TaV7N8 (Fmm2)

This crystal was modelled from TaNb7N8 (Fmm2; itself made from NbN by substitution) by replacing Nb by V.

Method
We optimised the atoms and lattice with plane-wave PBEsol in VASP, keeping the symmetry. We then ran LAK (VASP) on the result. For comparison we relaxed it with the machine-learned potential PET-OMat-S.

Computing times, on virtual CPUs of a shared server
Method | k-points | One run
PBEsol (VASP) | 7×7×7 | 4.5 min on 4 CPUs
LAK (VASP) | 7×7×7 | 5.4 min on 8 CPUs
PET-OMat-S | n/a | under 1 s on 1 CPU
One run is the wall time to compute the 16-atom cell from scratch, at fixed geometry with those k-points, plus any analysis of its bands, orbitals and charges, which differs between methods.

The density of states is a broadened average over interpolated bands, and can be 20% or more from the value at the Fermi level itself.

Properties
Method | Formation energy (eV/atom) | Volume per atom (Å³) | Bulk modulus (GPa) | Density of states within 0.4 eV of E_F (states/eV per atom)
PBEsol | −1.377 | 8.68 | n/a | 0.19
PET-OMat-S | −1.212 | 8.93 | 348 | n/a
LAK | n/a | n/a | n/a | 0.13

It has no band gap in PBEsol, and the states at the Fermi level are mainly V d. Local-orbital LDA in the program SIESTA disagrees on the formation energy, giving −1.814 eV/atom.

Stability
At 0 K, PET-OMat-S finds no imaginary vibration in a supercell of 64 atoms.

Structure
The crystal is orthorhombic (Fmm2). Its primitive cell in POSCAR format:
TaV7N8
1.0
4.7575 5.3167 0
4.7575 0 -2.7468
0 5.3167 -2.7468
N V Ta
8 7 1
Direct
0.9118 0.6747 0.8324
0.419 0.1676 0.3253
0.6747 0.9118 0.581
0.1676 0.419 0.0882
0.4167 0.666 0.334
0.9103 0.1675 0.8325
0.1675 0.9103 0.0897
0.666 0.4167 0.5833
0.7073 0.7073 0.2927
0.4608 0.9562 0.0438
0.9562 0.4608 0.5392
0.2104 0.7073 0.7896
0.7073 0.2104 0.2927
0.9581 0.9581 0.5419
0.4581 0.4581 0.0419
0.2081 0.2081 0.7919